Crystal record: Ir2Ni10CuAu3 (Pmmm)

This crystal was built from IrNi5Cu2 (Immm) by replacing 75% of the Cu by Au in an ordered pattern.

Method
VASP relaxed the cell in PBEsol, with PBE PAW potentials (Ni, Cu, Ir, Au), a 500 eV cutoff, Gaussian smearing of 0.1 eV. That geometry also served for r2SCAN (VASP). A copy was also relaxed with the machine-learned potential SevenNet-l3i5.

Computing times, on virtual CPUs of a shared Intel Xeon server
Method | k-points | One run
PBEsol (VASP) | 6×6×5 | 3.3 min on 16 CPUs
r2SCAN (VASP) | 6×6×5 | 13 min on 16 CPUs
SevenNet-l3i5 | n/a | 1 s on 1 CPU
One run is the wall time to compute the 16-atom cell from scratch, at fixed geometry with those k-points, plus any analysis of its bands, orbitals and charges, which differs between methods.

Bulk Ir2Ni10CuAu3 was computed with parallel spins. At its relaxed geometry under PBEsol, one antiparallel start ends within 15 meV per magnetic atom, so the true order is left open.

Properties
Property | Method and value
Formation energy (eV/atom) | PBEsol gives 0.117, SevenNet-l3i5 gives 0.138
Spin moment per atom (μB) | PBEsol gives 0.20, r2SCAN gives 0.53
Volume per atom (Å³) | PBEsol gives 12.22, SevenNet-l3i5 gives 12.76
Bulk modulus (GPa) | SevenNet-l3i5 gives 198

It has no band gap in PBEsol, and the states at the Fermi level are mainly Ni d. In Quantum ESPRESSO, PBEsol converged to another spin state.

Stability
At 0 K, SevenNet-l3i5 finds no imaginary vibration in a supercell of 64 atoms. In PBEsol it is unstable against its elements.

Structure
{"space_group": "Pmmm (No. 47)", "abc_angstrom": [5.222, 5.275, 7.095], "angles": [90, 90, 90], "sites": [["Ni", "1a", 0, 0, 0], ["Ni", "1h", 0.5, 0.5, 0.5], ["Ni", "8A", 0.2568, 0.2457, 0.2555], ["Au", "1c", 0, 0, 0.5], ["Au", "1f", 0.5, 0.5, 0], ["Au", "1e", 0, 0.5, 0], ["Cu", "1d", 0.5, 0, 0.5], ["Ir", "1b", 0.5, 0, 0], ["Ir", "1g", 0, 0.5, 0.5]]}